Orthorhombic Ru3Ti from first principles

Ru3Ti was built from Ru3Al (Immm; itself made from TiMo3 by substitution) by replacing Al by Ti.

VASP relaxed the cell in PBE, with PBE PAW potentials (Ti_sv, Ru_pv), a 450 eV cutoff, Gaussian smearing of 0.1 eV. A copy was also relaxed with the machine-learned potential PET-MAD-S 1.6.

Computing times, on virtual CPUs of a shared server
Method | k-points | One run
PBE (VASP) | 12×12×12 | 2.5 min on 2 CPUs
PET-MAD-S 1.6 | n/a | under 1 s on 1 CPU
One run is the wall time to compute the 4-atom cell from scratch, at fixed geometry with those k-points, plus any analysis of its bands, orbitals and charges, which differs between methods.

A machine-learned potential finds that this structure, once disturbed, distorts and gains at least 133 meV per atom. The plasma energy is the unscreened one, from the bands' slopes on the Fermi surface, which was sampled on a fine grid of its own, and not on the k-mesh. It is not the plasmon's energy, which is shifted by transitions between bands. Among metals that have been measured, Drude fits to optical data mostly come within 10% of such values for simple and noble metals. They are up to about 40% lower for transition metals and their compounds, and lower still for strongly correlated ones. The mean over directions is a root mean square. The product ρλ of resistivity and mean free path follows from the Fermi surface alone, which was sampled on a fine grid of its own, and not on the k-mesh. It assumes one mean free path λ for all electrons, and gives neither ρ nor λ by itself. The smaller it is, the less resistivity a thin film's or wire's surfaces add. As a guide to real films it is rough: among metals that have been measured, fits to resistivity against thickness match it for some, and are larger for most, at times tenfold. The mean over directions is a harmonic one.

Method | Formation energy (eV/atom) | Volume per atom (Å³) | Drude plasma energy (mean over directions), in eV | Resistivity times mean free path, ρλ (mean over directions), in 10⁻¹⁶ Ω m²
PBE | −0.103 | 14.33 | 5.15 | 7.91
PET-MAD-S 1.6 | −0.192 | 14.08 | n/a | n/a

It has no band gap in PBE, and the states at the Fermi level are mainly Ru d.

At 0 K, PET-MAD-S 1.6 finds it unstable, with imaginary vibration at the zone centre (down to 80i cm⁻¹).

The crystal is orthorhombic, Immm (No. 71), with a = 3.000 Å, b = 4.367 Å, c = 8.750 Å. Its sites are Ti 2d (0, 1/2, 0); Ru 4i (0, 0, 0.269), 2b (1/2, 0, 0).